Crystal record: TaV3Mo2Os2 (Pn-3m)

TaV3Mo2Os2 was modelled from Ta2MoFe (Fm-3m) by replacing Fe by Os, then replacing 75% of the Ta by V in an ordered pattern.

How was it computed?
The geometry is from r2SCAN (VASP, 500 eV cutoff) under symmetry constraints. Values from PBEsol (VASP) and the machine-learned potential SevenNet-l3i5 follow a separate relaxation.

Computing times, on virtual CPUs of a shared AMD EPYC server
Method | k-points | One run
r2SCAN (VASP) | 5×5×5 | not given
r2SCAN (GPAW) | 5×5×5 | 23 min on 8 CPUs
PBEsol (VASP) | 5×5×5 | not given
OFR2 (VASP) | 5×5×5 | not given
SevenNet-l3i5 | n/a | under 1 s on 1 CPU
One run is the wall time to compute the 16-atom cell from scratch, at fixed geometry with those k-points, plus any analysis of its bands, orbitals and charges, which differs between methods.

The density of states is a broadened average over interpolated bands, and can be 20% or more from the value at the Fermi level itself.

Where are the atoms?
The crystal is cubic (Pn-3m). Its primitive cell in extended XYZ format, in Å:
16
Lattice="4.3497 2.5113 3.5515 -4.3497 2.5113 3.5515 0 -5.0226 3.5515" pbc="T T T"
Os 0 0 5.327
Os 2.175 1.256 1.776
Os -2.175 1.256 1.776
Os 0 -2.511 1.776
Mo 0 0 0
Mo -2.175 -1.256 3.552
Mo 2.175 -1.256 3.552
Mo 0 2.511 3.552
V 0 0 2.664
V -2.175 -1.256 6.215
V 0 2.511 6.215
V 0 0 7.991
V 2.175 1.256 4.439
V 0 -2.511 4.439
Ta 2.175 -1.256 6.215
Ta -2.175 1.256 4.439

What is known of its stability?
At 0 K, SevenNet-l3i5 finds it unstable, with imaginary vibration at the zone centre (down to 39i cm⁻¹). Its r2SCAN energy of mixing from Ta2MoOs and V2MoOs in the Fm-3m structure is +43 meV/atom.

What does the calculation predict?
Formation energy (eV/atom): r2SCAN gives −0.353, PBEsol gives −0.286, SevenNet-l3i5 gives −0.338
Volume per atom (Å³): r2SCAN gives 14.55, PBEsol gives 14.28, SevenNet-l3i5 gives 14.76
Bulk modulus (GPa): SevenNet-l3i5 gives 245
Density of states within 0.4 eV of E_F (states/eV per atom): r2SCAN gives 0.49, PBEsol gives 0.56

It has no band gap in r2SCAN, and the states at the Fermi level are mainly V d and Mo d.